Relaxed structures: MgTi2O5

In MgTi2O5, every Ti atom was replaced by Ge, Zr, Sn or Hf. Each began in the structure of MgTi2O5, and the atoms and the lattice relaxed within its symmetry.

MgZr2O5 (Cmcm), held on the lattice of MgTi2O5, relaxed in PBE (VASP):
{"group": "Cmcm", "cell": {"a": 3.755, "b": 9.814, "c": 10.116}, "sites": [["Mg", "4c", 0, 0.1897, 0.75], ["O", "4c", 0, 0.2412, 0.25], ["O", "8f", 0, 0.0527, 0.6174], ["O", "8f", 0, 0.3043, 0.5729], ["Zr", "8f", 0, 0.1361, 0.0717]]}
